Relaxed structures: Mg2SSe

In Mg2SSe, every Mg atom was replaced by Cu, Cd or Hg. Each began in the structure of Mg2SSe, and the atoms and the lattice relaxed within its symmetry.

Cu2SSe (P3m1), relaxed in PBE (VASP):
{"group": "P3m1", "cell": {"a": 3.729, "c": 12.771}, "sites": [["Cu", "1a", 0, 0, 0.7307], ["Cu", "1b", "1/3", "2/3", 0.2651], ["Cu", "1c", "2/3", "1/3", 0.4963], ["Cu", "1c", "2/3", "1/3", 0.9968], ["S", "1a", 0, 0, 0.5559], ["S", "1c", "2/3", "1/3", 0.318], ["Se", "1b", "1/3", "2/3", 0.075], ["Se", "1c", "2/3", "1/3", 0.8123]]}

Hg2SSe (P3m1), relaxed in PBE (VASP):
{"group": "P3m1", "cell": {"a": 4.336, "c": 14.198}, "sites": [["Hg", "1a", 0, 0, 0.7396], ["Hg", "1b", "1/3", "2/3", 0.2602], ["Hg", "1c", "2/3", "1/3", 0.5001], ["Hg", "1c", "2/3", "1/3", 0.9993], ["S", "1a", 0, 0, 0.5567], ["S", "1c", "2/3", "1/3", 0.3164], ["Se", "1b", "1/3", "2/3", 0.0684], ["Se", "1c", "2/3", "1/3", 0.8092]]}
